Pb3Hg5Te8 (P3m1)

Pb3Hg5Te8 was modelled from Pb3Cd5S8 (P3m1; itself made from CdS by substitution) by replacing Cd by Hg, then replacing S by Te.

r2SCAN: meta-GGA DFT (VASP), gave the structure
HSE06: hybrid DFT (VASP), at the r2SCAN geometry
PBEsol: plane-wave DFT (VASP), relaxed for itself

Computing times, on virtual CPUs of a shared Intel Xeon server
Method | k-points | One run
r2SCAN (VASP) | 7×7×1 | not given
r2SCAN (GPAW) | 7×7×1 | 13 min on 8 CPUs
PBEsol (VASP) | 7×7×1 | not given
CAM-B3LYP (VASP) | 4×4×1 | not given
HSE06 (VASP) | 4×4×1 | not given
One run is the wall time to compute the 16-atom cell from scratch, at fixed geometry with those k-points, plus any analysis of its bands, orbitals and charges, which differs between methods.

A machine-learned potential finds that this structure, once disturbed, distorts and gains at least 41 meV per atom. Spin-orbit coupling is left out of the properties listed below, though the crystal holds Hg, Pb and Te.

The crystal is trigonal (P3m1). Its primitive cell in fractional coordinates:
a, b, c = 4.651, 4.651, 33.849 Å; α, β, γ = 90°, 90°, 120°
Te 0 0 0.2166
Te 0.6667 0.3333 0.104
Te 0 0 0.4421
Te 0.6667 0.3333 0.3294
Te 0 0 0.7312
Te 0.6667 0.3333 0.5855
Te 0 0 0.9905
Te 0.6667 0.3333 0.8444
Hg 0 0 0.13
Hg 0.6667 0.3333 0.0177
Hg 0 0 0.3552
Hg 0.6667 0.3333 0.2427
Hg 0.6667 0.3333 0.758
Pb 0 0 0.6309
Pb 0.6667 0.3333 0.4865
Pb 0 0 0.8893

Hg has 4 Te at 2.82 to 2.94 Å.

Band gap (eV): r2SCAN gives 0.08, HSE06 gives 0.43, PBEsol gives 0.00
Formation energy (eV/atom): r2SCAN gives −0.215, PBEsol gives −0.119
Volume per atom (Å³): r2SCAN gives 39.64, PBEsol gives 38.37

The r2SCAN gap is so narrow that the bands may be crossed or inverted. CAM-B3LYP typically makes a semiconductor's gap 2.5 eV too wide. The hybrid CAM-B3LYP in the program VASP disagrees on the band gap, giving 2.67 eV.

At 0 K, the machine-learned potential PET-OMAD-S finds a vibration that is very soft or unstable.